Relaxed structures: Sb2O3

Biaxial strain was applied to Sb2O3 in the (010) plane. Positive strain is tensile. The atoms and the rest of the lattice relaxed, so that the only stress is the imposed one.

Sb2O3 (Pccn), -0.5% biaxial strain in the (010) plane, relaxed in PBEsol (Quantum ESPRESSO):
{"group": "Pccn", "cell": {"a": 4.905, "b": 12.352, "c": 5.381}, "sites": [["O", "4c", 0.25, 0.25, 0.4969], ["O", "8e", 0.1429, 0.057, 0.1535], ["Sb", "8e", 0.0374, 0.1274, 0.822]]}

Sb2O3 (Pccn), +0.5% biaxial strain in the (010) plane, relaxed in PBEsol (Quantum ESPRESSO):
{"group": "Pccn", "cell": {"a": 4.954, "b": 12.343, "c": 5.435}, "sites": [["O", "4c", 0.25, 0.25, 0.4939], ["O", "8e", 0.1451, 0.0567, 0.1504], ["Sb", "8e", 0.0406, 0.1271, 0.822]]}

Sb2O3 (Pccn), +1% biaxial strain in the (010) plane, relaxed in PBEsol (Quantum ESPRESSO):
{"group": "Pccn", "cell": {"a": 4.979, "b": 12.34, "c": 5.462}, "sites": [["O", "4c", 0.25, 0.25, 0.4924], ["O", "8e", 0.1462, 0.0566, 0.1488], ["Sb", "8e", 0.0422, 0.1269, 0.822]]}

Sb2O3 (Pccn), +1% biaxial strain in the (010) plane, other dimensions held, relaxed in PBEsol (Quantum ESPRESSO):
{"group": "Pccn", "cell": {"a": 4.979, "b": 12.347, "c": 5.462}, "sites": [["O", "4c", 0.25, 0.25, 0.4923], ["O", "8e", 0.1461, 0.0566, 0.1488], ["Sb", "8e", 0.0423, 0.1269, 0.822]]}
